Relaxed structures: ZrBr2Cl

In ZrBr2Cl, every Zr atom was replaced by Ti or Hf. Each began in the structure of ZrBr2Cl, and the atoms and the lattice relaxed within its symmetry.

ZrBr2Cl (Amm2), relaxed in rev-vdW-DF2 (VASP):
{"group": "Amm2", "cell": {"a": 6.159, "b": 11.367, "c": 6.685}, "sites": [["Br", "2a", 0, 0, 0.3292], ["Br", "2b", 0.5, 0, 0.6663], ["Br", "4d", 0, 0.1681, 0.8416], ["Cl", "4e", 0.5, 0.1561, 0.1581], ["Zr", "4c", 0.2584, 0, 0.0004]]}

ZrBr2Cl (Amm2), relaxed in r2SCAN+D3(BJ) (VASP):
{"group": "Amm2", "cell": {"a": 6.199, "b": 11.419, "c": 6.708}, "sites": [["Br", "2a", 0, 0, 0.3244], ["Br", "2b", 0.5, 0, 0.6676], ["Br", "4d", 0, 0.1655, 0.8442], ["Cl", "4e", 0.5, 0.1559, 0.1572], ["Zr", "4c", 0.2641, 0, 0.0006]]}

TiBr2Cl (Amm2), relaxed in rev-vdW-DF2 (VASP):
{"group": "Amm2", "cell": {"a": 5.85, "b": 11.091, "c": 6.533}, "sites": [["Br", "2a", 0, 0, 0.317], ["Br", "2b", 0.5, 0, 0.6737], ["Br", "4d", 0, 0.1623, 0.849], ["Cl", "4e", 0.5, 0.1525, 0.1532], ["Ti", "4c", 0.267, 0, 0.0004]]}

TiBr2Cl (Amm2), relaxed in r2SCAN+D3(BJ) (VASP):
{"group": "Amm2", "cell": {"a": 5.87, "b": 11.118, "c": 6.543}, "sites": [["Br", "2a", 0, 0, 0.3139], ["Br", "2b", 0.5, 0, 0.6748], ["Br", "4d", 0, 0.1601, 0.8501], ["Cl", "4e", 0.5, 0.1527, 0.1526], ["Ti", "4c", 0.2716, 0, 0.0009]]}

HfBr2Cl (Amm2), relaxed in rev-vdW-DF2 (VASP):
{"group": "Amm2", "cell": {"a": 6.02, "b": 11.339, "c": 6.669}, "sites": [["Br", "2a", 0, 0, 0.3315], ["Br", "2b", 0.5, 0, 0.6695], ["Br", "4d", 0, 0.1687, 0.8404], ["Cl", "4e", 0.5, 0.1548, 0.1561], ["Hf", "4c", 0.2516, 0, 0.001]]}

HfBr2Cl (Amm2), relaxed in r2SCAN+D3(BJ) (VASP):
{"group": "Amm2", "cell": {"a": 6.077, "b": 11.456, "c": 6.705}, "sites": [["Br", "2a", 0, 0, 0.3299], ["Br", "2b", 0.5, 0, 0.6776], ["Br", "4d", 0, 0.1678, 0.8428], ["Cl", "4e", 0.5, 0.1501, 0.1503], ["Hf", "4c", 0.2412, 0, 0.0011]]}

TiBr2Cl (Amm2), held on the lattice of ZrBr2Cl, relaxed in HSE06+D3 (VASP):
{"group": "Amm2", "cell": {"a": 6.232, "b": 11.735, "c": 6.936}, "sites": [["Br", "2a", 0, 0, 0.2871], ["Br", "2b", 0.5, 0, 0.6979], ["Br", "4d", 0, 0.1463, 0.8628], ["Cl", "4e", 0.5, 0.1427, 0.1413], ["Ti", "4c", 0.2804, 0, 0.0013]]}

TiBr2Cl (Amm2), held on the lattice of ZrBr2Cl, relaxed in rev-vdW-DF2 (VASP):
{"group": "Amm2", "cell": {"a": 6.142, "b": 11.37, "c": 6.687}, "sites": [["Br", "2a", 0, 0, 0.3034], ["Br", "2b", 0.5, 0, 0.6832], ["Br", "4d", 0, 0.1544, 0.8554], ["Cl", "4e", 0.5, 0.1483, 0.1484], ["Ti", "4c", 0.2746, 0, 0.0009]]}

TiBr2Cl (Amm2), held on the lattice of ZrBr2Cl, relaxed in r2SCAN+D3(BJ) (VASP):
{"group": "Amm2", "cell": {"a": 6.2, "b": 11.416, "c": 6.708}, "sites": [["Br", "2a", 0, 0, 0.3], ["Br", "2b", 0.5, 0, 0.6853], ["Br", "4d", 0, 0.1522, 0.8568], ["Cl", "4e", 0.5, 0.1476, 0.1473], ["Ti", "4c", 0.2772, 0, 0.0011]]}
